Crystal record: Cd4Zn2Se3S3 (Pm)

Cd4Zn2Se3S3 was modelled from Cd2ZnS3 (P3m1; itself made from CdS by substitution) by making a 1 + 1 superlattice of S and Se (11-20) planes.

PBEsol: plane-wave DFT (Quantum ESPRESSO), gave the structure
HSE03: hybrid DFT (VASP), at the PBEsol geometry
PET-OMAD-S: machine-learned potential, relaxed for itself

Computing times, on virtual CPUs of a shared server
Method | k-points | One run
PBEsol (Quantum ESPRESSO) | 6×4×3 | 5 min on 8 CPUs
rSCAN (VASP) | 6×4×3 | not given
HSE03 (VASP) | 4×2×2 | not given
PET-OMAD-S | n/a | under 1 s on 1 CPU
One run is the wall time to compute the 12-atom cell from scratch, at fixed geometry with those k-points, plus any analysis of its bands, orbitals and charges, which differs between methods.

The formation energy's elemental references include the S8 molecule.

Property | Method and value
Band gap (eV) | PBEsol gives 0.75, HSE03 gives 1.73
Formation energy (eV/atom) | PBEsol gives −0.611, PET-OMAD-S gives −0.620
Volume per atom (Å³) | PBEsol gives 24.50, PET-OMAD-S gives 24.45
Bulk modulus (GPa) | PET-OMAD-S gives 58

In PBEsol the gap is direct in this ordered cell; the valence edge is mainly Se p and S p.

At 0 K, PET-OMAD-S finds no imaginary vibration in a supercell of 24 atoms.

The crystal is monoclinic, Pm (No. 6), with a = 7.088 Å, b = 4.096 Å, c = 10.128 Å, β = 90.0°. Its sites are Se 1a (0.001, 0, 0.2467), 1a (0.667, 0, 0.5977), 1a (0.334, 0, 0.9010); S 1b (0.500, 1/2, 0.2489), 1b (0.166, 1/2, 0.5984), 1b (0.833, 1/2, 0.8990); Zn 1a (0.325, 0, 0.6621), 1b (0.842, 1/2, 0.6691); Cd 1a (0.991, 0, 0.9891), 1b (0.508, 1/2, 0.0004), 1a (0.660, 0, 0.3396), 1b (0.174, 1/2, 0.3481). Zn has 2 S at 2.33 to 2.42 and 2 Se at 2.42 to 2.51 Å; Cd has 2 S at 2.51 to 2.54 and 2 Se at 2.59 to 2.61 Å.